Trigonal B5P2BiSb2 from first principles

This crystal was derived from B5P2AsSb2 (R3m; itself made from BP by substitution) by rearranging the P and As atoms into a pattern of space group R3m, then replacing As by Bi.

Method
The geometry is from r2SCAN (VASP, 520 eV cutoff) under symmetry constraints. Single-point runs followed with the hybrid HSE06 (VASP). Values from PBEsol (VASP) follow a separate relaxation.

Computing times, on virtual CPUs of a shared Intel Xeon server
Method | k-points | One run
r2SCAN (VASP) | 11×11×11 | 3.5 min on 4 CPUs
PBEsol (VASP) | 11×11×11 | 3 min on 2 CPUs
HLE17 (VASP) | 11×11×11 | 7.3 min on 2 CPUs
HSE06 (VASP) | 10×10×10 | 2 h on 16 CPUs
One run is the wall time to compute the 10-atom cell from scratch, at fixed geometry with those k-points, plus any analysis of its bands, orbitals and charges, which differs between methods. HSE06 (VASP) takes its exact exchange from every second k-point along each axis.

Spin-orbit coupling is left out of the properties listed below, though the crystal holds Bi and Sb. The formation energy's elemental references include orthorhombic P. The density of states is a broadened average over interpolated bands, and can be 20% or more from the value at the Fermi level itself.

Structure
{"space_group": "R3m (No. 160, hexagonal axes)", "abc_angstrom": [3.561, 3.561, 43.666], "angles": [90, 90, 120], "sites": [["B", "3a", 0, 0, 0.0038], ["B", "3a", 0, 0, 0.408], ["B", "3a", 0, 0, 0.7998], ["B", "3a", 0, 0, 0.1917], ["B", "3a", 0, 0, 0.5953], ["Bi", "3a", 0, 0, 0.9496], ["P", "3a", 0, 0, 0.755], ["P", "3a", 0, 0, 0.1474], ["Sb", "3a", 0, 0, 0.544], ["Sb", "3a", 0, 0, 0.3553]]}

Stability
At 0 K, the machine-learned potential PET-OMat-S finds no imaginary vibration in a supercell of 40 atoms. In r2SCAN it is unstable against its elements.

Properties
Property | Method and value
Band gap (eV) | r2SCAN gives 0.11, HSE06 gives 0.55, PBEsol gives 0.00
Formation energy (eV/atom) | r2SCAN gives 0.282, PBEsol gives 0.317
Volume per atom (Å³) | r2SCAN gives 15.98, PBEsol gives 15.76
Density of states at E_F (states/eV per atom) | PBEsol gives 0.06